Relaxed structures: PtGaSi

In PtGaSi, one Si atom in 8 was replaced by Cu, Sb or Pb. All runs used one cell of 24 atoms, in which the atoms and the lattice relaxed.

PtGaSi (F-43m), relaxed in PBEsol (our DFT code):
{"group": "F-43m", "cell": {"a": 5.836}, "sites": [["Ga", "4d", 0.25, 0.25, 0.75], ["Pt", "4a", 0, 0, 0], ["Si", "4c", 0.25, 0.25, 0.25]]}

PtGaSi (F-43m), relaxed in N12 (VASP):
{"group": "F-43m", "cell": {"a": 5.811}, "sites": [["Ga", "4d", 0.25, 0.25, 0.75], ["Pt", "4a", 0, 0, 0], ["Si", "4c", 0.25, 0.25, 0.25]]}

PtGaSi (F-43m), relaxed in r2SCAN+SOC (our DFT code):
{"group": "F-43m", "cell": {"a": 5.838}, "sites": [["Ga", "4d", 0.25, 0.25, 0.75], ["Pt", "4a", 0, 0, 0], ["Si", "4c", 0.25, 0.25, 0.25]]}

PtGaSi (F-43m), relaxed in HSE06 (our DFT code):
{"group": "F-43m", "cell": {"a": 5.843}, "sites": [["Ga", "4d", 0.25, 0.25, 0.75], ["Pt", "4a", 0, 0, 0], ["Si", "4c", 0.25, 0.25, 0.25]]}

Cu substituting for Si in PtGaSi (F-43m), 1 in 8, relaxed in r2SCAN (our DFT code):
{"group": "F-43m", "cell": {"a": 11.675}, "sites": [["Cu", "4a", 0, 0, 0], ["Ga", "4c", 0.25, 0.25, 0.25], ["Ga", "4d", 0.25, 0.25, 0.75], ["Ga", "24f", 0, 0, 0.2442], ["Pt", "16e", 0.1251, 0.1251, 0.6251], ["Pt", "16e", 0.1295, 0.1295, 0.1295], ["Si", "4b", 0, 0, 0.5], ["Si", "24g", 0.0009, 0.25, 0.75]]}

Cu substituting for Si in PtGaSi (F-43m), 1 in 8, relaxed in PBEsol (our DFT code):
{"group": "F-43m", "cell": {"a": 11.662}, "sites": [["Cu", "4a", 0, 0, 0], ["Ga", "4c", 0.25, 0.25, 0.25], ["Ga", "4d", 0.25, 0.25, 0.75], ["Ga", "24f", 0, 0, 0.2441], ["Pt", "16e", 0.125, 0.125, 0.625], ["Pt", "16e", 0.1293, 0.1293, 0.1293], ["Si", "4b", 0, 0, 0.5], ["Si", "24g", 0.001, 0.25, 0.75]]}

Cu substituting for Si in PtGaSi (F-43m), 1 in 8, relaxed in N12 (VASP):
{"group": "F-43m", "cell": {"a": 11.612}, "sites": [["Cu", "4a", 0, 0, 0], ["Ga", "4c", 0.25, 0.25, 0.25], ["Ga", "4d", 0.25, 0.25, 0.75], ["Ga", "24f", 0, 0, 0.2446], ["Pt", "16e", 0.125, 0.125, 0.625], ["Pt", "16e", 0.1297, 0.1297, 0.1297], ["Si", "4b", 0, 0, 0.5], ["Si", "24g", 0.0011, 0.25, 0.75]]}

Cu substituting for Si in PtGaSi (F-43m), 1 in 8, relaxed in HSE06 (our DFT code):
{"group": "F-43m", "cell": {"a": 11.672}, "sites": [["Cu", "4a", 0, 0, 0], ["Ga", "4c", 0.25, 0.25, 0.25], ["Ga", "4d", 0.25, 0.25, 0.75], ["Ga", "24f", 0, 0, 0.2442], ["Pt", "16e", 0.1252, 0.1252, 0.6252], ["Pt", "16e", 0.1301, 0.1301, 0.1301], ["Si", "4b", 0, 0, 0.5], ["Si", "24g", 0.0011, 0.25, 0.75]]}

Sb substituting for Si in PtGaSi (F-43m), 1 in 8, relaxed in r2SCAN (our DFT code):
{"group": "F-43m", "cell": {"a": 11.799}, "sites": [["Ga", "4c", 0.25, 0.25, 0.25], ["Ga", "4d", 0.25, 0.25, 0.75], ["Ga", "24f", 0, 0, 0.2553], ["Pt", "16e", 0.1264, 0.1264, 0.6264], ["Pt", "16e", 0.1298, 0.1298, 0.1298], ["Sb", "4a", 0, 0, 0], ["Si", "4b", 0, 0, 0.5], ["Si", "24g", 0.0001, 0.25, 0.25]]}

Sb substituting for Si in PtGaSi (F-43m), 1 in 8, relaxed in PBEsol (our DFT code):
{"group": "F-43m", "cell": {"a": 11.779}, "sites": [["Ga", "4c", 0.25, 0.25, 0.25], ["Ga", "4d", 0.25, 0.25, 0.75], ["Ga", "24f", 0, 0, 0.255], ["Pt", "16e", 0.1264, 0.1264, 0.6264], ["Pt", "16e", 0.1297, 0.1297, 0.1297], ["Sb", "4a", 0, 0, 0], ["Si", "4b", 0, 0, 0.5], ["Si", "24g", 0, 0.25, 0.25]]}

Sb substituting for Si in PtGaSi (F-43m), 1 in 8, relaxed in N12 (VASP):
{"group": "F-43m", "cell": {"a": 11.724}, "sites": [["Ga", "4c", 0.25, 0.25, 0.25], ["Ga", "4d", 0.25, 0.25, 0.75], ["Ga", "24f", 0, 0, 0.2549], ["Pt", "16e", 0.1265, 0.1265, 0.6265], ["Pt", "16e", 0.1296, 0.1296, 0.1296], ["Sb", "4a", 0, 0, 0], ["Si", "4b", 0, 0, 0.5], ["Si", "24g", 0.0001, 0.25, 0.75]]}

Sb substituting for Si in PtGaSi (F-43m), 1 in 8, relaxed in HSE06 (our DFT code):
{"group": "F-43m", "cell": {"a": 11.789}, "sites": [["Ga", "4c", 0.25, 0.25, 0.25], ["Ga", "4d", 0.25, 0.25, 0.75], ["Ga", "24f", 0, 0, 0.2552], ["Pt", "16e", 0.1264, 0.1264, 0.6264], ["Pt", "16e", 0.1295, 0.1295, 0.1295], ["Sb", "4a", 0, 0, 0], ["Si", "4b", 0, 0, 0.5], ["Si", "24g", 0, 0.25, 0.25]]}

Pb substituting for Si in PtGaSi (F-43m), 1 in 8, relaxed in r2SCAN (our DFT code):
{"group": "F-43m", "cell": {"a": 11.834}, "sites": [["Ga", "4c", 0.25, 0.25, 0.25], ["Ga", "4d", 0.25, 0.25, 0.75], ["Ga", "24f", 0, 0, 0.255], ["Pb", "4a", 0, 0, 0], ["Pt", "16e", 0.1265, 0.1265, 0.6265], ["Pt", "16e", 0.132, 0.132, 0.132], ["Si", "4b", 0, 0, 0.5], ["Si", "24g", 0.0005, 0.25, 0.75]]}

Pb substituting for Si in PtGaSi (F-43m), 1 in 8, relaxed in PBEsol (our DFT code):
{"group": "F-43m", "cell": {"a": 11.813}, "sites": [["Ga", "4c", 0.25, 0.25, 0.25], ["Ga", "4d", 0.25, 0.25, 0.75], ["Ga", "24f", 0, 0, 0.2547], ["Pb", "4a", 0, 0, 0], ["Pt", "16e", 0.1265, 0.1265, 0.6265], ["Pt", "16e", 0.1319, 0.1319, 0.1319], ["Si", "4b", 0, 0, 0.5], ["Si", "24g", 0.0005, 0.25, 0.75]]}

Pb substituting for Si in PtGaSi (F-43m), 1 in 8, relaxed in N12 (VASP):
{"group": "F-43m", "cell": {"a": 11.766}, "sites": [["Ga", "4c", 0.25, 0.25, 0.25], ["Ga", "4d", 0.25, 0.25, 0.75], ["Ga", "24f", 0, 0, 0.255], ["Pb", "4a", 0, 0, 0], ["Pt", "16e", 0.1266, 0.1266, 0.6266], ["Pt", "16e", 0.1321, 0.1321, 0.1321], ["Si", "4b", 0, 0, 0.5], ["Si", "24g", 0.0007, 0.25, 0.75]]}

Pb substituting for Si in PtGaSi (F-43m), 1 in 8, relaxed in r2SCAN+SOC (our DFT code):
{"group": "F-43m", "cell": {"a": 11.814}, "sites": [["Ga", "4c", 0.25, 0.25, 0.25], ["Ga", "4d", 0.25, 0.25, 0.75], ["Ga", "24f", 0, 0, 0.2549], ["Pb", "4a", 0, 0, 0], ["Pt", "16e", 0.1263, 0.1263, 0.6263], ["Pt", "16e", 0.1318, 0.1318, 0.1318], ["Si", "4b", 0, 0, 0.5], ["Si", "24g", 0.0002, 0.25, 0.75]]}

Pb substituting for Si in PtGaSi (F-43m), 1 in 8, relaxed in HSE06 (our DFT code):
{"group": "F-43m", "cell": {"a": 11.824}, "sites": [["Ga", "4c", 0.25, 0.25, 0.25], ["Ga", "4d", 0.25, 0.25, 0.75], ["Ga", "24f", 0, 0, 0.2549], ["Pb", "4a", 0, 0, 0], ["Pt", "16e", 0.1264, 0.1264, 0.6264], ["Pt", "16e", 0.1318, 0.1318, 0.1318], ["Si", "4b", 0, 0, 0.5], ["Si", "24g", 0.0006, 0.25, 0.75]]}
